C4H12CdI2N4S4 (Fdd2)

This crystal was modelled from C4H12CdI2N4O4 (Fdd2) by replacing O by S.

Structure relaxed by rVV10 in our DFT code. Also run on that structure: the hybrid HSE06+D3(BJ) (our DFT code) and r2SCAN+D3(BJ) (VASP).

Computing times, on virtual CPUs of a shared Intel Xeon server
Method | k-points | One run
rVV10 (our DFT code) | 3×3×3 | 3.3 min on 2 CPUs
r2SCAN+D3(BJ) (VASP) | 3×3×3 | not given
HSE06+D3(BJ) (our DFT code) | 2×2×2 | 57 s on 8 CPUs
One run is the wall time to compute the 54-atom cell from scratch, at fixed geometry with those k-points, plus any analysis of its bands, orbitals and charges, which differs between methods.

Spin-orbit coupling is left out of the properties listed below, though the crystal holds I. The formation energy's elemental references include diamond-cubic C, the I2 molecule and the S8 molecule.

The crystal is orthorhombic, Fdd2 (No. 43), with a = 13.593 Å, b = 28.997 Å, c = 8.359 Å. Its sites are H 16b (0.2038, 0.1255, 0.162), 16b (0.1742, 0.0778, 0.043), 16b (0.1321, 0.2354, 0.246), 16b (0.1541, 0.2799, 0.107), 16b (0.0601, 0.3704, 0.056), 16b (0.0117, 0.2175, 0.532); C 16b (0.0453, 0.3874, 0.171), 16b (0.0113, 0.2570, 0.121); N 16b (0.1976, 0.1112, 0.050), 16b (0.1041, 0.2602, 0.170); S 16b (0.0167, 0.4437, 0.174), 16b (0.1809, 0.0321, 0.441); Cd 8a (0, 0, 0.371); I 16b (0.1909, 0.1683, 0.441).

Property | rVV10 | HSE06+D3(BJ) | r2SCAN+D3(BJ)
Band gap (eV) | 2.28 | 3.46 | 2.69
Formation energy (eV/atom) | −0.254 | n/a | n/a
Volume per atom (Å³) | 15.25 | n/a | n/a
Harmonic-mean electron mass (m_e) | 2.043 | n/a | 1.969

In rVV10 the gap is direct; the valence edge is mainly I p and S p; the conduction edge is mainly C p and N p. Local-orbital LDA in the program GPAW disagrees on the harmonic-mean electron mass, giving 2.608 m_e.